Relaxed structures: TaMnPt2

In TaMnPt2, one Ta atom in 9 was replaced by Nb or Hf. All runs used one cell of 36 atoms, in which the atoms and the lattice relaxed.

TaMnPt2 (I4/mmm), spin-polarized, relaxed in r2SCAN:
{"group": "I4/mmm", "cell": {"a": 3.927, "c": 7.891}, "sites": [["Mn", "2b", 0, 0, 0.5], ["Pt", "4d", 0, 0.5, 0.25], ["Ta", "2a", 0, 0, 0]]}

Nb substituting for Ta in TaMnPt2 (I4/mmm), 1 in 9, spin-polarized, relaxed in PBEsol:
{"group": "I4/mmm", "cell": {"a": 11.579, "c": 7.899}, "sites": [["Mn", "2b", 0, 0, 0.5], ["Mn", "8h", 0.166, 0.166, 0], ["Mn", "8j", 0, 0.3336, 0.5], ["Nb", "2a", 0, 0, 0], ["Pt", "4d", 0, 0.5, 0.25], ["Pt", "16k", 0.1667, 0.3333, 0.25], ["Pt", "16n", 0, 0.1667, 0.2508], ["Ta", "8h", 0.1664, 0.1664, 0.5], ["Ta", "8i", 0, 0.3332, 0]]}

Nb substituting for Ta in TaMnPt2 (I4/mmm), 1 in 9, spin-polarized, relaxed in r2SCAN:
{"group": "I4/mmm", "cell": {"a": 11.785, "c": 7.892}, "sites": [["Mn", "2b", 0, 0, 0.5], ["Mn", "8h", 0.1659, 0.1659, 0], ["Mn", "8j", 0, 0.334, 0.5], ["Nb", "2a", 0, 0, 0], ["Pt", "4d", 0, 0.5, 0.25], ["Pt", "16k", 0.1667, 0.3333, 0.25], ["Pt", "16n", 0, 0.1669, 0.2515], ["Ta", "8h", 0.1666, 0.1666, 0.5], ["Ta", "8i", 0, 0.3332, 0]]}

Hf substituting for Ta in TaMnPt2 (I4/mmm), 1 in 9, spin-polarized, relaxed in PBEsol:
{"group": "I4/mmm", "cell": {"a": 11.61, "c": 7.897}, "sites": [["Hf", "2a", 0, 0, 0], ["Mn", "2b", 0, 0, 0.5], ["Mn", "8h", 0.1706, 0.1706, 0], ["Mn", "8j", 0, 0.3343, 0.5], ["Pt", "4d", 0, 0.5, 0.25], ["Pt", "16k", 0.1665, 0.3335, 0.25], ["Pt", "16n", 0, 0.1677, 0.2517], ["Ta", "8h", 0.1672, 0.1672, 0.5], ["Ta", "8i", 0, 0.3326, 0]]}

Hf substituting for Ta in TaMnPt2 (I4/mmm), 1 in 9, spin-polarized, relaxed in r2SCAN:
{"group": "I4/mmm", "cell": {"a": 11.825, "c": 7.882}, "sites": [["Hf", "2a", 0, 0, 0], ["Mn", "2b", 0, 0, 0.5], ["Mn", "8h", 0.1713, 0.1713, 0], ["Mn", "8j", 0, 0.3341, 0.5], ["Pt", "4d", 0, 0.5, 0.25], ["Pt", "16k", 0.1664, 0.3336, 0.25], ["Pt", "16n", 0, 0.1678, 0.25], ["Ta", "8h", 0.166, 0.166, 0.5], ["Ta", "8i", 0, 0.3332, 0]]}
